Relaxed structures: LuH2

In strained LuH2, one Lu atom in 8 was replaced by Y, Gd or Er. All runs used one cell of 24 atoms, in which the atoms and the lattice normal to the strained plane relaxed.

LuH2 (I4/mmm), under -2% of biaxial strain in the (001) plane, relaxed in PBEsol (VASP):
{"group": "I4/mmm", "cell": {"a": 3.439, "c": 5.048}, "sites": [["H", "4d", 0, 0.5, 0.25], ["Lu", "2a", 0, 0, 0]]}

LuH2 (I4/mmm), under -2% of biaxial strain in the (001) plane, relaxed in rev-vdW-DF2 (CP2K):
{"group": "I4/mmm", "cell": {"a": 3.439, "c": 5.07}, "sites": [["H", "4d", 0, 0.5, 0.25], ["Lu", "2a", 0, 0, 0]]}

Y substituting for Lu in LuH2 (I4/mmm), under -2% of biaxial strain in the (001) plane, 1 in 8, relaxed in PBEsol (VASP):
{"group": "I4/mmm", "cell": {"a": 6.878, "c": 10.193}, "sites": [["H", "16n", 0, 0.2499, 0.375], ["H", "16n", 0, 0.2548, 0.1275], ["Lu", "2b", 0, 0, 0.5], ["Lu", "4c", 0, 0.5, 0], ["Lu", "8f", 0.25, 0.25, 0.25], ["Y", "2a", 0, 0, 0]]}

Y substituting for Lu in LuH2 (I4/mmm), under -2% of biaxial strain in the (001) plane, 1 in 8, relaxed in rev-vdW-DF2 (CP2K):
{"group": "I4/mmm", "cell": {"a": 6.878, "c": 10.239}, "sites": [["H", "16n", 0, 0.2498, 0.375], ["H", "16n", 0, 0.2556, 0.1278], ["Lu", "2b", 0, 0, 0.5], ["Lu", "4c", 0, 0.5, 0], ["Lu", "8f", 0.25, 0.25, 0.25], ["Y", "2a", 0, 0, 0]]}
